Relaxed structures: Bi2Si3O9

In Bi2Si3O9, one Bi atom in 4 was replaced by Nb or Ta. All runs used one cell of 28 atoms, in which the atoms and the lattice relaxed.

Nb substituting for Bi in Bi2Si3O9 (P63/m), 1 in 4, spin-polarized, relaxed in r2SCAN (VASP):
{"group": "P3", "cell": {"a": 6.723, "c": 9.542}, "sites": [["Bi", "1b", "1/3", "2/3", 0.4707], ["Bi", "1c", "2/3", "1/3", 0.5257], ["Bi", "1c", "2/3", "1/3", 0.9761], ["Nb", "1b", "1/3", "2/3", 0.0143], ["O", "3d", 0.0404, 0.7969, 0.2449], ["O", "3d", 0.0738, 0.6534, 0.6132], ["O", "3d", 0.0807, 0.6683, 0.8987], ["O", "3d", 0.251, 0.0562, 0.7522], ["O", "3d", 0.4136, 0.0661, 0.3894], ["O", "3d", 0.4146, 0.0439, 0.1068], ["Si", "3d", 0.0645, 0.782, 0.7532], ["Si", "3d", 0.277, 0.0466, 0.2462]]}

Nb substituting for Bi in Bi2Si3O9 (P63/m), 1 in 4, spin-polarized, relaxed in PBEsol (VASP):
{"group": "P3", "cell": {"a": 6.685, "c": 9.606}, "sites": [["Bi", "1b", "1/3", "2/3", 0.4696], ["Bi", "1c", "2/3", "1/3", 0.5248], ["Bi", "1c", "2/3", "1/3", 0.9757], ["Nb", "1b", "1/3", "2/3", 0.0155], ["O", "3d", 0.0339, 0.7901, 0.2442], ["O", "3d", 0.0681, 0.6479, 0.6139], ["O", "3d", 0.0801, 0.6644, 0.8998], ["O", "3d", 0.254, 0.0553, 0.7546], ["O", "3d", 0.4112, 0.0315, 0.1047], ["O", "3d", 0.4138, 0.0585, 0.3883], ["Si", "3d", 0.0631, 0.7789, 0.7542], ["Si", "3d", 0.276, 0.0389, 0.245]]}

Ta substituting for Bi in Bi2Si3O9 (P63/m), 1 in 4, relaxed in r2SCAN (VASP):
{"group": "P3", "cell": {"a": 6.869, "c": 10.172}, "sites": [["Bi", "1b", "1/3", "2/3", 0.5193], ["Bi", "1c", "2/3", "1/3", 0.0868], ["Bi", "1c", "2/3", "1/3", 0.404], ["O", "3d", 0.0201, 0.3711, 0.3717], ["O", "3d", 0.0646, 0.6611, 0.6323], ["O", "3d", 0.0654, 0.4346, 0.1114], ["O", "3d", 0.0969, 0.6663, 0.8946], ["O", "3d", 0.2346, 0.201, 0.2157], ["O", "3d", 0.2403, 0.0472, 0.7766], ["Si", "3d", 0.0409, 0.2701, 0.234], ["Si", "3d", 0.0523, 0.7806, 0.7635], ["Ta", "1b", "1/3", "2/3", 0.9903]]}

Ta substituting for Bi in Bi2Si3O9 (P63/m), 1 in 4, relaxed in PBEsol (VASP):
{"group": "P3", "cell": {"a": 6.852, "c": 10.201}, "sites": [["Bi", "1b", "1/3", "2/3", 0.5199], ["Bi", "1c", "2/3", "1/3", 0.0889], ["Bi", "1c", "2/3", "1/3", 0.4037], ["O", "3d", 0.022, 0.3753, 0.3729], ["O", "3d", 0.0594, 0.6556, 0.631], ["O", "3d", 0.0649, 0.4354, 0.1107], ["O", "3d", 0.0949, 0.6634, 0.8944], ["O", "3d", 0.237, 0.203, 0.2169], ["O", "3d", 0.2422, 0.0456, 0.7759], ["Si", "3d", 0.041, 0.2719, 0.2348], ["Si", "3d", 0.0503, 0.7781, 0.7626], ["Ta", "1b", "1/3", "2/3", 0.9898]]}
